Crystal record: Ba2Cd3AuGe4 (C222)

Ba2Cd3AuGe4 was modelled from BaMg2Ge2 (I4/mmm) by replacing 75% of the Mg by Cd in an ordered pattern, then replacing Mg by Au.

How was it computed?
r2SCAN: meta-GGA DFT, gave the structure
PBEsol: plane-wave DFT, relaxed for itself
PET-MAD-S 1.6: machine-learned potential, relaxed for itself

Computing times, on virtual CPUs of a shared AMD EPYC server
Method | k-points | One run
r2SCAN | 5×5×5 | 2.7 min on 1 CPU
PBEsol | 5×5×5 | 1.8 min on 1 CPU
r2SCAN+SOC | 5×5×5 | 3 min on 2 CPUs
HSE06 | 5×5×5 | 1.9 min on 6 CPUs
PET-MAD-S 1.6 | n/a | under 1 s on 1 CPU
One run is the wall time to compute the 10-atom cell from scratch, at fixed geometry with those k-points, plus any analysis of its bands, orbitals and charges, which differs between methods.

The density of states is a broadened average over interpolated bands, and can be 20% or more from the value at the Fermi level itself.

Where are the atoms?
The crystal is orthorhombic (C222). Its primitive cell in POSCAR format:
Ba2Cd3AuGe4
1.0
3.3162 5.7083 0
0 0 6.5934
3.178 -5.6636 0
Cd Au Ge Ba
3 1 4 2
Direct
0.5 0.25 0.5
0 0.75 0.5
0 0.25 0.5
0.5 0.75 0.5
0.8805 0.5051 0.7719
0.3914 0.9949 0.7719
0.6086 0.9949 0.2281
0.1195 0.5051 0.2281
0 0.996 0
0.5 0.504 0

What does the calculation predict?
Formation energy (eV/atom): r2SCAN gives −0.458, PBEsol gives −0.445, PET-MAD-S 1.6 gives −0.461
Volume per atom (Å³): r2SCAN gives 24.34, PBEsol gives 23.48, PET-MAD-S 1.6 gives 24.23
Bulk modulus (GPa): PBEsol gives 60, PET-MAD-S 1.6 gives 55
Density of states at E_F (states/eV per atom): r2SCAN gives 0.19, PBEsol gives 0.21
Shear modulus (GPa): PBEsol gives 31, PET-MAD-S 1.6 gives 28
Debye temperature from elasticity (K): PBEsol gives 230, PET-MAD-S 1.6 gives 221

It has no band gap in r2SCAN. It has none in HSE06 either.

What is known of its stability?
At 0 K, r2SCAN finds no imaginary vibration at the zone centre.